Relaxed structures: YNiAu

Films of YNiAu with (001) faces were cut to different thicknesses. Each has the bulk's composition, and bare surfaces. Indices refer to the conventional cell of the ordered crystal (P21/c). The in-plane lattice was held at the bulk's, and all atoms relaxed.

YNiAu (P21/c), relaxed in PBEsol:
{"group": "P2_1/c", "cell": {"a": 6.07, "b": 5.24, "c": 7.356, "beta": 111.46}, "sites": [["Au", "4e", 0.4089, 0.0926, 0.7957], ["Ni", "4e", 0.1669, 0.1182, 0.0196], ["Y", "4e", 0.1908, 0.6132, 0.8756]]}

YNiAu (P21/c), relaxed in r2SCAN+rVV10:
{"group": "P2_1/c", "cell": {"a": 6.069, "b": 5.282, "c": 7.404, "beta": 111.56}, "sites": [["Au", "4e", 0.4065, 0.0937, 0.795], ["Ni", "4e", 0.1671, 0.1178, 0.0198], ["Y", "4e", 0.191, 0.6143, 0.8751]]}

The (001) surface of YNiAu (P21/c), 3.4 Å film, relaxed in r2SCAN:
6
Lattice="6.0925 0 0 0 5.3109 0 0 0 15.7935" pbc="T T F"
Au 0.427 0.82 6.733
Y 4.772 3.309 7.026
Ni 2.476 4.603 7.752
Ni 4.327 0.708 8.041
Y 2.031 2.002 8.768
Au 0.284 4.491 9.06

The (001) surface of YNiAu (P21/c), 3.4 Å film, relaxed in PBEsol:
6
Lattice="6.0698 0 0 0 5.2404 0 0 0 15.7935" pbc="T T F"
Au 0.444 0.81 6.743
Y 4.762 3.266 7.026
Ni 2.455 4.548 7.76
Ni 4.323 0.693 8.034
Y 2.016 1.975 8.767
Au 0.265 4.431 9.051

The (001) surface of YNiAu (P21/c), 3.4 Å film, relaxed in r2SCAN+rVV10:
6
Lattice="6.0687 0 0 0 5.2817 0 0 0 15.7935" pbc="T T F"
Au 0.442 0.818 6.74
Y 4.751 3.289 7.005
Ni 2.459 4.586 7.759
Ni 4.318 0.696 8.035
Y 2.026 1.993 8.788
Au 0.267 4.464 9.053

The (001) surface of YNiAu (P21/c), 6.8 Å film, relaxed in r2SCAN:
12
Lattice="6.0925 0 0 0 5.3109 0 0 0 19.213" pbc="T T F"
Au 0.46 0.687 6.628
Y 4.903 3.327 7.119
Ni 2.449 4.631 7.717
Ni 4.373 0.575 7.918
Y 1.894 2.014 8.834
Au 0.398 4.698 9.327
Au 5.06 2.042 9.886
Y 3.564 4.67 10.379
Ni 1.085 3.231 11.295
Ni 3.009 1.976 11.496
Y 0.555 0.672 12.094
Au 4.999 3.342 12.585

The (001) surface of YNiAu (P21/c), 6.8 Å film, relaxed in PBEsol:
12
Lattice="6.0698 0 0 0 5.2404 0 0 0 19.213" pbc="T T F"
Au 0.461 0.669 6.669
Y 4.893 3.272 7.143
Ni 2.428 4.559 7.739
Ni 4.348 0.571 7.935
Y 1.895 1.996 8.836
Au 0.371 4.654 9.333
Au 5.066 2.034 9.88
Y 3.543 4.616 10.377
Ni 1.09 3.191 11.278
Ni 3.01 1.939 11.474
Y 0.545 0.652 12.07
Au 4.976 3.289 12.544

The (001) surface of YNiAu (P21/c), 6.8 Å film, relaxed in r2SCAN+rVV10:
12
Lattice="6.0687 0 0 0 5.2817 0 0 0 19.213" pbc="T T F"
Au 0.461 0.679 6.639
Y 4.889 3.304 7.113
Ni 2.434 4.602 7.718
Ni 4.353 0.574 7.924
Y 1.891 2.007 8.832
Au 0.388 4.679 9.331
Au 5.049 2.038 9.882
Y 3.546 4.648 10.381
Ni 1.084 3.215 11.289
Ni 3.003 1.961 11.495
Y 0.548 0.663 12.1
Au 4.976 3.32 12.574

The (001) surface of YNiAu (P21/c), 10.3 Å film, relaxed in r2SCAN:
18
Lattice="6.0925 0 0 0 5.3109 0 0 0 22.6326" pbc="T T F"
Au 0.454 0.76 6.59
Y 4.921 3.422 7.114
Ni 2.484 4.734 7.71
Ni 4.394 0.712 7.95
Y 1.927 2.093 8.747
Au 0.418 4.782 9.299
Au 5.109 2.177 9.896
Y 3.576 4.723 10.392
Ni 1.098 3.263 11.215
Ni 3.015 2.047 11.418
Y 0.537 0.588 12.241
Au 5.097 3.134 12.736
Au 3.695 0.528 13.333
Y 2.185 3.218 13.885
Ni 5.811 4.599 14.682
Ni 1.628 0.577 14.922
Y 5.284 1.889 15.518
Au 3.659 4.551 16.042

The (001) surface of YNiAu (P21/c), 10.3 Å film, relaxed in PBEsol:
18
Lattice="6.0698 0 0 0 5.2404 0 0 0 22.6326" pbc="T T F"
Au 0.452 0.734 6.647
Y 4.905 3.363 7.162
Ni 2.456 4.664 7.746
Ni 4.366 0.701 7.979
Y 1.92 2.077 8.77
Au 0.389 4.742 9.32
Au 5.104 2.154 9.915
Y 3.554 4.668 10.407
Ni 1.092 3.226 11.218
Ni 3.006 2.014 11.414
Y 0.543 0.572 12.226
Au 5.063 3.086 12.718
Au 3.708 0.498 13.312
Y 2.178 3.164 13.863
Ni 5.802 4.54 14.654
Ni 1.641 0.576 14.887
Y 5.262 1.878 15.471
Au 3.645 4.506 15.986

The (001) surface of YNiAu (P21/c), 10.3 Å film, relaxed in r2SCAN+rVV10:
18
Lattice="6.0687 0 0 0 5.2817 0 0 0 22.6326" pbc="T T F"
Au 0.456 0.748 6.608
Y 4.903 3.396 7.116
Ni 2.469 4.707 7.717
Ni 4.375 0.709 7.961
Y 1.922 2.087 8.754
Au 0.408 4.765 9.309
Au 5.094 2.166 9.903
Y 3.56 4.7 10.398
Ni 1.092 3.248 11.215
Ni 3.005 2.034 11.418
Y 0.536 0.581 12.234
Au 5.071 3.116 12.73
Au 3.689 0.517 13.324
Y 2.175 3.194 13.879
Ni 5.79 4.573 14.671
Ni 1.628 0.575 14.916
Y 5.262 1.885 15.517
Au 3.641 4.534 16.025

The (001) surface of YNiAu (P21/c), 13.7 Å film, relaxed in r2SCAN:
24
Lattice="6.0925 0 0 0 5.3109 0 0 0 26.0521" pbc="T T F"
Au 0.445 0.706 6.572
Y 4.905 3.367 7.091
Ni 2.479 4.684 7.682
Ni 4.389 0.655 7.932
Y 1.93 2.041 8.734
Au 0.421 4.725 9.275
Au 5.103 2.129 9.873
Y 3.586 4.68 10.386
Ni 1.119 3.216 11.195
Ni 3.038 1.979 11.44
Y 0.565 0.574 12.169
Au 5.117 3.109 12.714
Au 3.743 0.453 13.338
Y 2.202 3.229 13.883
Ni 5.822 4.635 14.613
Ni 1.649 0.561 14.857
Y 5.274 2.024 15.666
Au 3.757 4.785 16.179
Au 2.346 2.069 16.777
Y 0.838 4.697 17.318
Ni 4.471 3.31 18.12
Ni 0.288 2.029 18.37
Y 3.955 0.711 18.961
Au 2.322 3.362 19.48

The (001) surface of YNiAu (P21/c), 13.7 Å film, relaxed in PBEsol:
24
Lattice="6.0698 0 0 0 5.2404 0 0 0 26.0521" pbc="T T F"
Au 0.443 0.681 6.645
Y 4.889 3.309 7.153
Ni 2.45 4.615 7.737
Ni 4.36 0.645 7.977
Y 1.92 2.026 8.773
Au 0.389 4.687 9.313
Au 5.095 2.108 9.907
Y 3.559 4.625 10.421
Ni 1.106 3.18 11.213
Ni 3.023 1.95 11.447
Y 0.564 0.556 12.175
Au 5.08 3.06 12.711
Au 3.747 0.44 13.341
Y 2.193 3.177 13.877
Ni 5.804 4.57 14.605
Ni 1.651 0.56 14.839
Y 5.268 2.005 15.631
Au 3.732 4.728 16.145
Au 2.368 2.066 16.739
Y 0.837 4.646 17.279
Ni 4.467 3.265 18.075
Ni 0.307 1.995 18.315
Y 3.938 0.689 18.899
Au 2.314 3.302 19.407

The (001) surface of YNiAu (P21/c), 13.7 Å film, relaxed in r2SCAN+rVV10:
24
Lattice="6.0687 0 0 0 5.2817 0 0 0 26.0521" pbc="T T F"
Au 0.45 0.695 6.598
Y 4.89 3.342 7.098
Ni 2.467 4.656 7.697
Ni 4.372 0.652 7.951
Y 1.925 2.036 8.748
Au 0.413 4.707 9.291
Au 5.09 2.12 9.886
Y 3.571 4.657 10.4
Ni 1.113 3.202 11.202
Ni 3.027 1.968 11.444
Y 0.563 0.566 12.17
Au 5.092 3.09 12.714
Au 3.733 0.449 13.338
Y 2.194 3.207 13.882
Ni 5.798 4.608 14.608
Ni 1.644 0.561 14.85
Y 5.254 2.017 15.652
Au 3.736 4.761 16.166
Au 2.344 2.067 16.761
Y 0.831 4.677 17.304
Ni 4.453 3.293 18.101
Ni 0.29 2.015 18.355
Y 3.936 0.701 18.954
Au 2.307 3.335 19.454
